Relaxed structures: Mg2Pb5S5Se2

One point defect at a time was put into Mg2Pb5S5Se2: S vacancy (site 3 of 5); Se-on-S antisite (site 4 of 5). The perfect cell has 42 atoms. Its lattice was held, and the atoms relaxed.

Mg2Pb5S5Se2 (Cm), relaxed in HSE06:
{"group": "Cm", "cell": {"a": 7.097, "b": 4.097, "c": 23.933, "beta": 95.67}, "sites": [["Mg", "2a", 0.0022, 0, 0.0066], ["Mg", "2a", 0.2116, 0.5, 0.1348], ["Pb", "2a", 0.0748, 0.5, 0.7246], ["Pb", "2a", 0.1389, 0, 0.4166], ["Pb", "2a", 0.2911, 0, 0.8734], ["Pb", "2a", 0.3587, 0.5, 0.576], ["Pb", "2a", 0.4227, 0, 0.268], ["S", "2a", 0.0638, 0, 0.1916], ["S", "2a", 0.15, 0.5, 0.9498], ["S", "2a", 0.2167, 0, 0.6502], ["S", "2a", 0.2808, 0.5, 0.3424], ["S", "2a", 0.433, 0.5, 0.799], ["Se", "2a", 0.3569, 0, 0.0707], ["Se", "2a", 0.4988, 0, 0.4963]]}

A neutral S vacancy (site 3 of 5) in Mg2Pb5S5Se2 (Cm), 42-atom cell, relaxed in HSE06:
41
Lattice="6.1458 -3.5483 0 6.1458 3.5483 0 2.0486 1.1828 23.8158" pbc="T T T"
Mg 4.097 0 0.136
Mg 8.194 0.001 0.136
Mg 6.146 3.548 0.136
Se 6.147 -1.183 1.678
Se 10.243 -1.182 1.678
Se 8.193 2.365 1.678
Mg 2.05 1.182 3.205
Mg 6.144 1.182 3.205
Mg 10.243 1.184 3.205
S 4.097 0 4.569
S 8.194 0 4.574
S 6.146 3.548 4.574
Pb 6.146 -1.183 6.393
Pb 4.097 2.366 6.393
Pb 8.194 2.365 6.393
S 8.193 -2.364 8.181
S 6.147 1.184 8.182
S 10.243 1.181 8.181
Pb 8.194 0 9.918
Pb 6.146 3.548 9.918
Pb 4.097 0 10.02
Se 6.174 -1.198 11.883
Se 10.243 -1.151 11.883
Se 8.167 2.35 11.884
Pb 2.104 1.151 13.771
Pb 6.089 1.15 13.77
Pb 10.243 1.247 13.771
S 8.195 0 15.498
S 6.146 3.549 15.498
Pb 6.082 -1.146 17.196
Pb 4.097 2.292 17.196
Pb 8.26 2.403 17.195
S 8.168 -2.35 18.979
S 6.171 1.197 18.981
S 10.243 1.152 18.979
Pb 4.098 0 20.744
Pb 8.195 0 20.773
Pb 6.146 3.548 20.773
S 6.145 -1.182 22.599
S 4.098 2.365 22.599
S 8.194 2.366 22.599

A neutral S vacancy (site 3 of 5) in Mg2Pb5S5Se2 (Cm), 42-atom cell, relaxed in PBEsol (doubtful: it relaxed to a cell whose proportions differ from the given one's by over 8%):
41
Lattice="6.0939 -3.5183 -0.0006 6.0941 3.5186 -0.0003 2.0296 1.1736 23.6001" pbc="T T T"
Mg 4.063 0 0.122
Mg 8.125 0.001 0.122
Mg 6.094 3.518 0.122
Se 6.095 -1.173 1.658
Se 10.157 -1.172 1.657
Se 8.124 2.345 1.66
Mg 2.032 1.173 3.189
Mg 6.092 1.172 3.189
Mg 10.157 1.174 3.188
S 4.063 0.001 4.538
S 8.124 0 4.537
S 6.093 3.519 4.537
Pb 6.095 -1.173 6.348
Pb 10.156 -1.171 6.348
Pb 8.123 2.345 6.348
S 2.035 1.171 8.115
S 6.089 1.171 8.117
S 10.156 1.178 8.115
Pb 8.124 0 9.835
Pb 6.093 3.519 9.835
Pb 4.061 0 9.934
Se 6.132 -1.194 11.788
Se 10.156 -1.128 11.787
Se 8.087 2.324 11.788
Pb 2.093 1.137 13.661
Pb 6.029 1.136 13.66
Pb 10.156 1.245 13.66
S 8.124 0.001 15.355
S 6.093 3.519 15.355
Pb 6.022 -1.131 17.027
Pb 4.062 2.264 17.027
Pb 8.196 2.388 17.026
S 8.087 -2.324 18.79
S 10.155 1.132 18.79
S 6.128 1.194 18.792
Pb 4.062 0.001 20.537
Pb 8.124 0.001 20.571
Pb 6.093 3.52 20.572
S 6.089 -1.17 22.38
S 4.062 2.342 22.38
S 8.127 2.348 22.38

A neutral S vacancy (site 3 of 5) in Mg2Pb5S5Se2 (Cm), 42-atom cell, relaxed in r2SCAN:
41
Lattice="6.1459 -3.5483 0 6.146 3.5484 0 2.0487 1.1828 23.9025" pbc="T T T"
Mg 4.097 0 0.135
Mg 8.195 0.001 0.135
Mg 6.147 3.548 0.135
Se 6.147 -1.183 1.682
Se 10.243 -1.182 1.682
Se 8.194 2.365 1.685
Mg 2.05 1.183 3.217
Mg 6.144 1.182 3.217
Mg 10.244 1.184 3.217
S 4.098 0 4.585
S 8.194 0 4.588
S 6.145 3.548 4.588
Pb 6.146 -1.183 6.422
Pb 4.097 2.366 6.422
Pb 8.194 2.365 6.422
S 2.05 1.182 8.214
S 6.145 1.182 8.215
S 10.243 1.184 8.214
Pb 8.194 0 9.96
Pb 6.146 3.548 9.96
Pb 4.096 0 10.06
Se 6.179 -1.201 11.931
Se 10.244 -1.145 11.931
Se 8.162 2.347 11.931
Pb 2.11 1.147 13.826
Pb 6.084 1.147 13.825
Pb 10.243 1.253 13.826
S 8.195 0 15.554
S 6.146 3.549 15.554
Pb 6.074 -1.141 17.253
Pb 4.097 2.282 17.253
Pb 8.268 2.408 17.252
S 8.163 -2.347 19.043
S 10.243 1.146 19.043
S 6.177 1.201 19.045
Pb 4.098 0 20.814
Pb 8.195 0 20.842
Pb 6.146 3.549 20.842
S 6.143 -1.181 22.681
S 4.098 2.362 22.681
S 8.197 2.367 22.681

A neutral S vacancy (site 3 of 5) in Mg2Pb5S5Se2 (Cm), 42-atom cell, relaxed in r2SCAN+rVV10:
41
Lattice="6.1162 -3.5312 0 6.1162 3.5312 0 2.0387 1.1771 23.7892" pbc="T T T"
Mg 4.077 0 0.131
Mg 8.155 0.001 0.131
Mg 6.117 3.531 0.131
Se 6.117 -1.177 1.672
Se 4.077 2.355 1.672
Se 8.154 2.354 1.675
Mg 2.04 1.177 3.204
Mg 6.115 1.176 3.204
Mg 10.194 1.178 3.204
S 4.078 0 4.566
S 8.155 0 4.567
S 6.116 3.531 4.567
Pb 6.117 -1.177 6.396
Pb 10.194 -1.176 6.396
Pb 8.154 2.353 6.396
S 2.042 1.175 8.18
S 6.113 1.175 8.181
S 10.194 1.181 8.18
Pb 8.155 0 9.92
Pb 6.116 3.531 9.92
Pb 4.077 0 10.019
Se 6.154 -1.198 11.881
Se 10.194 -1.134 11.881
Se 8.118 2.333 11.881
Pb 2.108 1.137 13.77
Pb 6.046 1.136 13.77
Pb 10.194 1.257 13.77
S 8.155 0 15.478
S 6.116 3.531 15.478
Pb 6.034 -1.13 17.16
Pb 4.077 2.259 17.16
Pb 8.238 2.402 17.16
S 8.12 -2.334 18.944
S 10.194 1.136 18.944
S 6.151 1.197 18.946
Pb 4.078 0 20.708
Pb 8.155 0 20.736
Pb 6.116 3.531 20.736
S 6.113 -1.174 22.568
S 4.078 2.35 22.568
S 8.158 2.356 22.568

A neutral Se-on-S antisite (site 4 of 5) in Mg2Pb5S5Se2 (Cm), 42-atom cell, relaxed in HSE06:
42
Lattice="6.1458 -3.5483 0 6.1458 3.5483 0 2.0486 1.1828 23.8158" pbc="T T T"
Mg 4.097 0 0.146
Mg 8.195 0 0.146
Mg 6.146 3.548 0.146
Se 6.146 -1.185 1.666
Se 10.241 -1.181 1.666
Se 8.196 2.366 1.666
Mg 2.048 1.183 3.183
Mg 6.146 1.183 3.201
Mg 10.243 1.183 3.183
S 4.108 0.006 4.534
S 8.184 0.007 4.534
S 6.146 3.536 4.534
Pb 6.145 -1.228 6.348
Pb 10.204 -1.161 6.348
Pb 8.233 2.388 6.348
S 2.049 1.183 8.146
S 10.243 1.183 8.146
Se 6.146 1.183 8.165
Pb 4.057 -0.023 9.958
Pb 8.234 -0.023 9.958
Pb 12.291 0.046 9.958
Se 6.146 -1.16 11.848
Se 4.117 2.354 11.848
Se 8.175 2.354 11.848
Pb 2.049 1.183 13.738
Pb 6.146 1.183 13.749
Pb 10.243 1.183 13.738
S 4.09 -0.004 15.501
S 8.201 -0.004 15.501
S 12.292 0.008 15.501
Pb 6.146 -1.183 17.269
Pb 4.097 2.366 17.269
Pb 8.195 2.366 17.269
S 2.048 1.183 19.031
S 6.145 1.183 19.039
S 10.243 1.183 19.031
Pb 4.099 0.001 20.801
Pb 8.194 0.001 20.8
Pb 6.146 3.548 20.8
S 6.146 -1.182 22.613
S 4.098 2.365 22.613
S 8.193 2.365 22.615

A neutral Se-on-S antisite (site 4 of 5) in Mg2Pb5S5Se2 (Cm), 42-atom cell, relaxed in PBEsol (doubtful: it relaxed to a cell whose proportions differ from the given one's by over 8%):
42
Lattice="6.0939 -3.5183 -0.0006 6.0941 3.5186 -0.0003 2.0296 1.1736 23.6001" pbc="T T T"
Mg 4.063 0 0.131
Mg 8.126 0 0.13
Mg 6.094 3.519 0.131
Se 6.094 -1.175 1.649
Se 10.155 -1.171 1.649
Se 8.127 2.347 1.649
Mg 2.031 1.173 3.167
Mg 6.094 1.173 3.177
Mg 10.156 1.173 3.166
S 4.075 0.008 4.498
S 8.113 0.008 4.498
S 6.094 3.505 4.498
Pb 6.093 -1.217 6.298
Pb 10.117 -1.151 6.298
Pb 8.162 2.368 6.298
S 2.031 1.173 8.077
Se 6.094 1.174 8.096
S 10.156 1.174 8.076
Pb 4.018 -0.025 9.871
Pb 8.167 -0.025 9.871
Pb 12.187 0.05 9.871
Se 6.093 -1.146 11.745
Se 4.084 2.333 11.746
Se 8.102 2.333 11.745
Pb 2.03 1.173 13.616
Pb 6.093 1.173 13.636
Pb 10.156 1.173 13.616
S 4.054 -0.004 15.362
S 8.132 -0.003 15.362
S 12.187 0.009 15.362
Pb 6.093 -1.171 17.109
Pb 4.062 2.346 17.11
Pb 8.124 2.346 17.109
S 2.03 1.173 18.853
S 6.092 1.173 18.859
S 10.156 1.173 18.852
Pb 4.062 0.001 20.6
Pb 8.124 0.001 20.6
Pb 6.093 3.519 20.6
S 6.092 -1.172 22.4
S 4.062 2.346 22.4
S 8.123 2.346 22.401

A neutral Se-on-S antisite (site 4 of 5) in Mg2Pb5S5Se2 (Cm), 42-atom cell, relaxed in r2SCAN:
42
Lattice="6.1459 -3.5483 0 6.146 3.5484 0 2.0487 1.1828 23.9025" pbc="T T T"
Mg 4.097 0 0.145
Mg 8.195 0 0.145
Mg 6.146 3.548 0.145
Se 6.146 -1.185 1.672
Se 10.241 -1.181 1.672
Se 8.196 2.366 1.672
Mg 2.049 1.183 3.196
Mg 6.146 1.183 3.212
Mg 10.243 1.183 3.196
S 4.109 0.007 4.549
S 8.184 0.007 4.549
S 6.146 3.536 4.549
Pb 6.145 -1.228 6.376
Pb 10.204 -1.161 6.376
Pb 8.233 2.388 6.376
S 2.049 1.183 8.178
Se 6.146 1.183 8.197
S 10.243 1.183 8.178
Pb 4.057 -0.023 9.997
Pb 8.235 -0.023 9.997
Pb 12.292 0.047 9.997
Se 6.146 -1.16 11.893
Se 4.117 2.354 11.893
Se 8.175 2.354 11.893
Pb 2.049 1.183 13.787
Pb 6.146 1.183 13.801
Pb 10.243 1.183 13.787
S 4.09 -0.004 15.558
S 8.202 -0.004 15.558
S 12.292 0.008 15.558
Pb 6.146 -1.182 17.33
Pb 4.098 2.366 17.33
Pb 8.195 2.366 17.33
S 2.049 1.183 19.098
S 6.146 1.183 19.106
S 10.243 1.183 19.098
Pb 4.098 0.001 20.871
Pb 8.194 0.001 20.871
Pb 6.146 3.548 20.871
S 6.146 -1.182 22.696
S 4.098 2.365 22.696
S 8.194 2.365 22.698

A neutral Se-on-S antisite (site 4 of 5) in Mg2Pb5S5Se2 (Cm), 42-atom cell, relaxed in r2SCAN+rVV10:
42
Lattice="6.1162 -3.5312 0 6.1162 3.5312 0 2.0387 1.1771 23.7892" pbc="T T T"
Mg 4.078 0 0.143
Mg 8.155 0 0.143
Mg 6.116 3.531 0.143
Se 6.116 -1.179 1.664
Se 10.192 -1.176 1.664
Se 8.156 2.355 1.664
Mg 2.039 1.177 3.183
Mg 6.116 1.177 3.197
Mg 10.194 1.177 3.183
S 4.089 0.007 4.528
S 8.144 0.007 4.529
S 6.116 3.518 4.529
Pb 6.116 -1.221 6.347
Pb 10.155 -1.155 6.347
Pb 8.192 2.376 6.347
S 2.039 1.177 8.141
S 10.194 1.177 8.141
Se 6.116 1.177 8.16
Pb 4.036 -0.024 9.951
Pb 8.196 -0.024 9.951
Pb 12.232 0.048 9.951
Se 6.116 -1.153 11.838
Se 4.099 2.342 11.838
Se 8.134 2.342 11.838
Pb 2.039 1.177 13.721
Pb 6.116 1.177 13.737
Pb 10.194 1.177 13.721
S 4.07 -0.004 15.484
S 8.162 -0.004 15.484
S 12.232 0.009 15.484
Pb 6.116 -1.176 17.247
Pb 4.078 2.354 17.247
Pb 8.154 2.354 17.247
S 2.039 1.177 19.006
S 6.116 1.177 19.014
S 10.194 1.177 19.006
Pb 4.078 0.001 20.77
Pb 8.155 0 20.77
Pb 6.116 3.531 20.77
S 6.116 -1.176 22.588
S 4.078 2.354 22.588
S 8.154 2.354 22.59
